Computed properties of V2SiGe (Pmc21)

This crystal was modelled from TiSi (Pnma) by making a 1 + 1 superlattice of Si and Ge (010) planes, then replacing Ti by V.

We optimised the atoms and lattice with plane-wave PBEsol in GPAW, keeping the symmetry. For comparison we relaxed it with the machine-learned potential PET-OMat-S and r2SCAN (VASP).

Computing times, on virtual CPUs of a shared Intel Xeon server
Method | k-points | One run
PBEsol (GPAW) | 10×8×6 | 4 min on 8 CPUs
r2SCAN (VASP) | 10×8×6 | not given
PET-OMat-S | n/a | under 1 s on 1 CPU
PBEsol+DMFT (w2dynamics) | 10×8×6 | not given
One run is the wall time to compute the 8-atom cell from scratch, at fixed geometry with those k-points, plus any analysis of its bands, orbitals and charges, which differs between methods. DMFT's k-points and times are for primitive cells, which can have fewer atoms, and one run covers its bands and all the iterations of its loop.

A machine-learned potential finds that this structure, once disturbed, distorts and gains at least 11 meV per atom. The density of states is a broadened average over interpolated bands, and can be 20% or more from the value at the Fermi level itself. Bulk V2SiGe was computed with parallel spins. At its relaxed geometry under PBEsol, one antiparallel start ends within 15 meV per magnetic atom, so the true order is left open.

data_V2SiGe
_symmetry_space_group_name_H-M 'Pmc21'
_symmetry_Int_Tables_number 26
_cell_length_a 3.851
_cell_length_b 4.774
_cell_length_c 5.918
_cell_angle_alpha 90
_cell_angle_beta 90
_cell_angle_gamma 90
loop_
_atom_site_label
_atom_site_fract_x
_atom_site_fract_y
_atom_site_fract_z
Ge1 0 0.0892 0.9523
Si1 0.5 0.4077 0.0483
V1 0 0.3991 0.3213
V2 0.5 0.1094 0.6781

Property | PBEsol | PET-OMat-S | r2SCAN
Formation energy (eV/atom) | −0.288 | −0.237 | n/a
Spin moment per atom (μB) | 0.25 | n/a | 0.50
Volume per atom (Å³) | 13.60 | 13.92 | n/a
Bulk modulus (GPa) | n/a | 158 | n/a
Density of states at E_F (states/eV per atom) | 1.06 | n/a | 0.27

It has no band gap in PBEsol, and the states at the Fermi level are mainly V d. Dynamical mean-field theory (PBEsol+DMFT in w2dynamics; U = 4.9 eV and J = 0.64 eV on V d) describes the paramagnet at 600 K. Such results depend on U and J. The paramagnet is a Fermi liquid. It has a mass enhancement of 1.6 and no large unscreened d moment.

At 0 K, PET-OMat-S finds it unstable, with imaginary vibration in a supercell of 64 atoms (down to 96i cm⁻¹).